Relaxed structures: SbTe4

Biaxial strain was applied to SbTe4 in the (001) plane. Positive strain is tensile. The atoms and the rest of the lattice relaxed, so that the only stress is the imposed one.

SbTe4 (P4/mcc), -0.75% biaxial strain in the (001) plane, relaxed in PBE (VASP):
{"group": "P4/mcc", "cell": {"a": 6.425, "c": 8.108}, "sites": [["Sb", "2a", 0, 0, 0.25], ["Te", "8m", 0.1694, 0.3545, 0.5]]}

SbTe4 (P4/mcc), -1.5% biaxial strain in the (001) plane, relaxed in PBE (VASP):
{"group": "P4/mcc", "cell": {"a": 6.376, "c": 8.152}, "sites": [["Sb", "2a", 0, 0, 0.25], ["Te", "8m", 0.1722, 0.3539, 0.5]]}

SbTe4 (P4/mcc), -2.25% biaxial strain in the (001) plane, relaxed in PBE (VASP):
{"group": "P4/mcc", "cell": {"a": 6.328, "c": 8.201}, "sites": [["Sb", "2a", 0, 0, 0.25], ["Te", "8m", 0.1749, 0.3531, 0.5]]}

SbTe4 (P4/mcc), -2.25% biaxial strain in the (001) plane, other dimensions held, relaxed in PBE (VASP):
{"group": "P4/mcc", "cell": {"a": 6.328, "c": 8.073}, "sites": [["Sb", "2a", 0, 0, 0.25], ["Te", "8m", 0.1762, 0.3549, 0.5]]}
